Relaxed structures: Ni3S2

The amount of Cl in strained Ni3S2 was varied, by putting it in place of one S atom in cells of 35, 20 and 10 atoms. In each cell the atoms and the lattice normal to the strained plane relaxed.

Ni3S2 (R32), under -3% of biaxial strain in the (0001) plane, relaxed in PBE (our DFT code):
{"group": "R32", "cell": {"a": 5.551, "c": 7.313}, "sites": [["Ni", "9e", 0, 0.7418, 0.5], ["S", "6c", 0, 0, 0.2588]]}

Ni3S2 (R32), under -3% of biaxial strain in the (0001) plane, relaxed in LDA (Quantum ESPRESSO):
{"group": "R32", "cell": {"a": 5.551, "c": 6.963}, "sites": [["Ni", "9e", 0, 0.7444, 0.5], ["S", "6c", 0, 0, 0.2528]]}

Ni3S2 (R32), under -3% of biaxial strain in the (0001) plane, relaxed in SCAN (VASP):
{"group": "R32", "cell": {"a": 5.551, "c": 7.135}, "sites": [["Ni", "9e", 0, 0.7454, 0.5], ["S", "6c", 0, 0, 0.2545]]}

Cl substituting for S in Ni3S2 (R32), under -3% of biaxial strain in the (0001) plane, 7.14% Cl, relaxed in PBE (our DFT code):
{"group": "R3", "cell": {"a": 14.687, "c": 7.359}, "sites": [["Cl", "3a", 0, 0, 0.2446], ["Ni", "9b", 0.0112, 0.6979, 0.1646], ["Ni", "9b", 0.0161, 0.4549, 0.1668], ["Ni", "9b", 0.059, 0.5088, 0.8337], ["Ni", "9b", 0.0627, 0.2638, 0.8336], ["Ni", "9b", 0.1132, 0.0761, 0.5085], ["Ni", "9b", 0.1591, 0.1313, 0.1637], ["Ni", "9b", 0.1651, 0.0849, 0.8346], ["S", "3a", 0, 0, 0.7419], ["S", "9b", 0.0477, 0.8107, 0.4062], ["S", "9b", 0.048, 0.8092, 0.9246], ["S", "9b", 0.142, 0.4275, 0.2605], ["S", "9b", 0.1425, 0.428, 0.7409]]}

Cl substituting for S in Ni3S2 (R32), under -3% of biaxial strain in the (0001) plane, 12.5% Cl, relaxed in PBE (our DFT code):
{"group": "R3", "cell": {"a": 11.102, "c": 7.393}, "sites": [["Cl", "3a", 0, 0, 0.7562], ["Ni", "9b", 0.0019, 0.6298, 0.4981], ["Ni", "9b", 0.037, 0.2104, 0.8372], ["Ni", "9b", 0.1323, 0.0012, 0.4925], ["Ni", "9b", 0.1673, 0.4636, 0.8331], ["S", "3a", 0, 0, 0.26], ["S", "9b", 0.0011, 0.5028, 0.7401], ["S", "9b", 0.0032, 0.5006, 0.2602]]}

Cl substituting for S in Ni3S2 (R32), under -3% of biaxial strain in the (0001) plane, 25% Cl, relaxed in PBE (our DFT code):
10
Lattice="2.7756 -4.8075 0 -2.7756 -4.8075 0 2.7756 -1.6025 -4.9943" pbc="T T T"
S 2.776 -8.012 -4.467
Ni 1.407 -9.54 -3.756
Ni 2.137 -6.063 -3.756
Ni 2.007 -3.626 -3.756
Cl 0 -6.41 -3.129
S 2.776 -4.807 -1.968
Ni 1.47 -6.402 -1.197
Ni -0.742 -5.141 -1.197
Ni 2.047 -2.879 -1.197
S 0 -3.205 -0.548

Cl substituting for S in Ni3S2 (R32), under -3% of biaxial strain in the (0001) plane, 25% Cl, relaxed in LDA (Quantum ESPRESSO):
10
Lattice="2.7756 -4.8075 0 -2.7756 -4.8075 0 2.7756 -1.6025 -4.6892" pbc="T T T"
S 2.776 -8.012 -4.134
Ni 1.394 -9.543 -3.518
Ni 2.141 -6.051 -3.518
Ni 2.016 -3.636 -3.518
Cl 0 -6.41 -2.962
S 2.776 -4.807 -1.78
Ni 1.441 -6.413 -1.149
Ni -0.718 -5.16 -1.149
Ni 2.052 -2.849 -1.149
S 0 -3.205 -0.57

Cl substituting for S in Ni3S2 (R32), under -3% of biaxial strain in the (0001) plane, 25% Cl, relaxed in SCAN (VASP):
10
Lattice="2.7756 -4.8075 0 -2.7756 -4.8075 0 2.7756 -1.6025 -4.8376" pbc="T T T"
S 2.776 -8.012 -4.283
Ni 1.393 -9.538 -3.638
Ni 2.146 -6.053 -3.638
Ni 2.012 -3.64 -3.638
Cl 0 -6.41 -3.057
S 2.776 -4.807 -1.863
Ni 1.445 -6.413 -1.167
Ni -0.719 -5.157 -1.167
Ni 2.05 -2.852 -1.167
S 0 -3.205 -0.572
